Relaxed structures: Sc2CuGa2

One point defect at a time was put into Sc2CuGa2: Ga-on-Sc antisite; Ga-on-Cu antisite; Ga vacancy. The perfect cell has 30 atoms. Its lattice was held, and the atoms relaxed.

Sc2CuGa2 (P4/mbm), relaxed in r2SCAN+rVV10:
{"group": "P4/mbm", "cell": {"a": 6.458, "c": 4.211}, "sites": [["Cu", "2b", 0, 0, 0.5], ["Ga", "4h", 0.1387, 0.3613, 0.5], ["Sc", "4g", 0.1682, 0.6682, 0]]}

A neutral Ga-on-Sc antisite in Sc2CuGa2 (P4/mbm), 30-atom cell, relaxed in r2SCAN:
{"group": "Amm2", "cell": {"a": 12.671, "b": 9.166, "c": 9.166}, "sites": [["Cu", "4e", 0.5, 0.2476, 0.7474], ["Cu", "8f", 0.1759, 0.2444, 0.2532], ["Ga", "2a", 0, 0, 0.6692], ["Ga", "2b", 0.5, 0, 0.1425], ["Ga", "2b", 0.5, 0, 0.8667], ["Ga", "4c", 0.1619, 0, 0.1336], ["Ga", "4c", 0.1679, 0, 0.8511], ["Ga", "4e", 0.5, 0.1396, 0.4948], ["Ga", "8f", 0.167, 0.1386, 0.5057], ["Sc", "2a", 0, 0, 0.3399], ["Sc", "4c", 0.3299, 0, 0.331], ["Sc", "4c", 0.3393, 0, 0.6681], ["Sc", "4d", 0, 0.1682, 0.995], ["Sc", "8f", 0.332, 0.1676, 0.001]]}

A neutral Ga-on-Sc antisite in Sc2CuGa2 (P4/mbm), 30-atom cell, relaxed in PBEsol:
{"group": "Amm2", "cell": {"a": 12.56, "b": 9.1, "c": 9.1}, "sites": [["Cu", "4e", 0.5, 0.2468, 0.7462], ["Cu", "8f", 0.174, 0.2438, 0.2543], ["Ga", "2a", 0, 0, 0.669], ["Ga", "2b", 0.5, 0, 0.1439], ["Ga", "2b", 0.5, 0, 0.8675], ["Ga", "4c", 0.1615, 0, 0.1331], ["Ga", "4c", 0.1686, 0, 0.8505], ["Ga", "4e", 0.5, 0.1398, 0.4926], ["Ga", "8f", 0.1674, 0.1386, 0.5075], ["Sc", "2a", 0, 0, 0.3394], ["Sc", "4c", 0.3285, 0, 0.3309], ["Sc", "4c", 0.3404, 0, 0.6679], ["Sc", "4d", 0, 0.1687, 0.9934], ["Sc", "8f", 0.332, 0.1674, 0.001]]}

A neutral Ga-on-Sc antisite in Sc2CuGa2 (P4/mbm), 30-atom cell, relaxed in r2SCAN+rVV10:
{"group": "Amm2", "cell": {"a": 12.632, "b": 9.133, "c": 9.133}, "sites": [["Cu", "4e", 0.5, 0.2475, 0.7471], ["Cu", "8f", 0.1751, 0.2442, 0.2536], ["Ga", "2a", 0, 0, 0.6692], ["Ga", "2b", 0.5, 0, 0.1427], ["Ga", "2b", 0.5, 0, 0.8669], ["Ga", "4c", 0.1618, 0, 0.1333], ["Ga", "4c", 0.1679, 0, 0.8509], ["Ga", "4e", 0.5, 0.1396, 0.4943], ["Ga", "8f", 0.167, 0.1385, 0.5063], ["Sc", "2a", 0, 0, 0.3395], ["Sc", "4c", 0.3296, 0, 0.3309], ["Sc", "4c", 0.3395, 0, 0.6682], ["Sc", "4d", 0, 0.1685, 0.9946], ["Sc", "8f", 0.332, 0.1677, 0.0009]]}

A neutral Ga-on-Cu antisite in Sc2CuGa2 (P4/mbm), 30-atom cell, relaxed in r2SCAN:
{"group": "P4/m", "cell": {"a": 6.481, "c": 12.671}, "sites": [["Cu", "1c", 0.5, 0.5, 0], ["Cu", "2g", 0, 0, 0.3323], ["Cu", "2h", 0.5, 0.5, 0.3352], ["Ga", "1a", 0, 0, 0], ["Ga", "4j", 0.1475, 0.3749, 0], ["Ga", "8l", 0.1391, 0.3616, 0.334], ["Sc", "4k", 0.1687, 0.6676, 0.5], ["Sc", "8l", 0.166, 0.671, 0.1682]]}

A neutral Ga-on-Cu antisite in Sc2CuGa2 (P4/mbm), 30-atom cell, relaxed in PBEsol:
{"group": "P4/m", "cell": {"a": 6.435, "c": 12.56}, "sites": [["Cu", "1c", 0.5, 0.5, 0], ["Cu", "2g", 0, 0, 0.3334], ["Cu", "2h", 0.5, 0.5, 0.3347], ["Ga", "1a", 0, 0, 0], ["Ga", "4j", 0.1473, 0.3744, 0], ["Ga", "8l", 0.1392, 0.3616, 0.334], ["Sc", "4k", 0.1683, 0.6682, 0.5], ["Sc", "8l", 0.1663, 0.6708, 0.1681]]}

A neutral Ga-on-Cu antisite in Sc2CuGa2 (P4/mbm), 30-atom cell, relaxed in r2SCAN+rVV10:
{"group": "P4/m", "cell": {"a": 6.458, "c": 12.632}, "sites": [["Cu", "1c", 0.5, 0.5, 0], ["Cu", "2g", 0, 0, 0.3326], ["Cu", "2h", 0.5, 0.5, 0.3348], ["Ga", "1a", 0, 0, 0], ["Ga", "4j", 0.1474, 0.3747, 0], ["Ga", "8l", 0.1391, 0.3616, 0.334], ["Sc", "4k", 0.1687, 0.6679, 0.5], ["Sc", "8l", 0.1663, 0.671, 0.1682]]}

A neutral Ga vacancy in Sc2CuGa2 (P4/mbm), 30-atom cell, relaxed in r2SCAN:
{"group": "Amm2", "cell": {"a": 12.671, "b": 9.166, "c": 9.166}, "sites": [["Cu", "4d", 0, 0.2372, 0.2431], ["Cu", "8f", 0.3233, 0.2493, 0.2533], ["Ga", "2a", 0, 0, 0.0869], ["Ga", "4c", 0.3295, 0, 0.8616], ["Ga", "4c", 0.3334, 0, 0.1416], ["Ga", "4d", 0, 0.1419, 0.4987], ["Ga", "8f", 0.3338, 0.1366, 0.5041], ["Sc", "2b", 0.5, 0, 0.3354], ["Sc", "2b", 0.5, 0, 0.6708], ["Sc", "4c", 0.1563, 0, 0.6755], ["Sc", "4c", 0.1609, 0, 0.3276], ["Sc", "4e", 0.5, 0.1667, 0.0024], ["Sc", "8f", 0.1699, 0.174, 0.0037]]}

A neutral Ga vacancy in Sc2CuGa2 (P4/mbm), 30-atom cell, relaxed in PBEsol:
{"group": "Amm2", "cell": {"a": 12.56, "b": 9.1, "c": 9.1}, "sites": [["Cu", "4d", 0, 0.2395, 0.2435], ["Cu", "8f", 0.3239, 0.249, 0.2536], ["Ga", "2a", 0, 0, 0.0903], ["Ga", "4c", 0.3293, 0, 0.8608], ["Ga", "4c", 0.3334, 0, 0.141], ["Ga", "4d", 0, 0.1417, 0.4973], ["Ga", "8f", 0.3334, 0.1368, 0.5047], ["Sc", "2b", 0.5, 0, 0.3352], ["Sc", "2b", 0.5, 0, 0.671], ["Sc", "4c", 0.1547, 0, 0.6765], ["Sc", "4c", 0.1615, 0, 0.3277], ["Sc", "4e", 0.5, 0.167, 0.0019], ["Sc", "8f", 0.1696, 0.1734, 0.003]]}

A neutral Ga vacancy in Sc2CuGa2 (P4/mbm), 30-atom cell, relaxed in r2SCAN+rVV10:
{"group": "Amm2", "cell": {"a": 12.632, "b": 9.133, "c": 9.133}, "sites": [["Cu", "4d", 0, 0.2379, 0.2433], ["Cu", "8f", 0.3238, 0.2492, 0.2534], ["Ga", "2a", 0, 0, 0.0871], ["Ga", "4c", 0.3295, 0, 0.8615], ["Ga", "4c", 0.3334, 0, 0.1414], ["Ga", "4d", 0, 0.1418, 0.4983], ["Ga", "8f", 0.3337, 0.1365, 0.5044], ["Sc", "2b", 0.5, 0, 0.3352], ["Sc", "2b", 0.5, 0, 0.671], ["Sc", "4c", 0.1556, 0, 0.6763], ["Sc", "4c", 0.161, 0, 0.3273], ["Sc", "4e", 0.5, 0.1669, 0.0023], ["Sc", "8f", 0.1698, 0.174, 0.0034]]}
